Relaxed structures: Ge7Si4C3

In Ge7Si4C3, every Ge atom was replaced by Sn or Pb. Each began in the structure of Ge7Si4C3, and the atoms and the lattice relaxed within its symmetry.

Ge7Si4C3 (R3m), relaxed in r2SCAN (VASP):
{"group": "R3m", "cell": {"a": 3.641, "c": 62.925}, "sites": [["C", "3a", 0, 0, 0.324], ["C", "3a", 0, 0, 0.4575], ["C", "3a", 0, 0, 0.7497], ["Ge", "3a", 0, 0, 0.0006], ["Ge", "3a", 0, 0, 0.1336], ["Ge", "3a", 0, 0, 0.1724], ["Ge", "3a", 0, 0, 0.4259], ["Ge", "3a", 0, 0, 0.574], ["Ge", "3a", 0, 0, 0.6124], ["Ge", "3a", 0, 0, 0.855], ["Si", "3a", 0, 0, 0.0387], ["Si", "3a", 0, 0, 0.294], ["Si", "3a", 0, 0, 0.7195], ["Si", "3a", 0, 0, 0.8927]]}

Ge7Si4C3 (R3m), relaxed in PBEsol (VASP):
{"group": "R3m", "cell": {"a": 3.62, "c": 63.066}, "sites": [["C", "3a", 0, 0, 0.3243], ["C", "3a", 0, 0, 0.4573], ["C", "3a", 0, 0, 0.7499], ["Ge", "3a", 0, 0, 0.0008], ["Ge", "3a", 0, 0, 0.133], ["Ge", "3a", 0, 0, 0.1718], ["Ge", "3a", 0, 0, 0.4258], ["Ge", "3a", 0, 0, 0.5743], ["Ge", "3a", 0, 0, 0.6125], ["Ge", "3a", 0, 0, 0.855], ["Si", "3a", 0, 0, 0.0387], ["Si", "3a", 0, 0, 0.2945], ["Si", "3a", 0, 0, 0.7197], ["Si", "3a", 0, 0, 0.8925]]}

Sn7Si4C3 (R3m), unstable to distortion according to a learned potential, relaxed in PBEsol (VASP):
{"group": "R3m", "cell": {"a": 3.555, "c": 81.589}, "sites": [["C", "3a", 0, 0, 0.2573], ["C", "3a", 0, 0, 0.5547], ["C", "3a", 0, 0, 0.667], ["Si", "3a", 0, 0, 0.1095], ["Si", "3a", 0, 0, 0.2801], ["Si", "3a", 0, 0, 0.6898], ["Si", "3a", 0, 0, 0.959], ["Sn", "3a", 0, 0, 0.1426], ["Sn", "3a", 0, 0, 0.3773], ["Sn", "3a", 0, 0, 0.4206], ["Sn", "3a", 0, 0, 0.581], ["Sn", "3a", 0, 0, 0.842], ["Sn", "3a", 0, 0, 0.8782], ["Sn", "3a", 0, 0, 0.9908]]}

Pb7Si4C3 (R3m), unstable to distortion according to a learned potential, relaxed in PBEsol (VASP):
{"group": "R3m", "cell": {"a": 3.677, "c": 84.994}, "sites": [["C", "3a", 0, 0, 0.2591], ["C", "3a", 0, 0, 0.556], ["C", "3a", 0, 0, 0.667], ["Pb", "3a", 0, 0, 0.1421], ["Pb", "3a", 0, 0, 0.3762], ["Pb", "3a", 0, 0, 0.4204], ["Pb", "3a", 0, 0, 0.5821], ["Pb", "3a", 0, 0, 0.842], ["Pb", "3a", 0, 0, 0.8787], ["Pb", "3a", 0, 0, 0.9898], ["Si", "3a", 0, 0, 0.1093], ["Si", "3a", 0, 0, 0.2809], ["Si", "3a", 0, 0, 0.6884], ["Si", "3a", 0, 0, 0.9582]]}
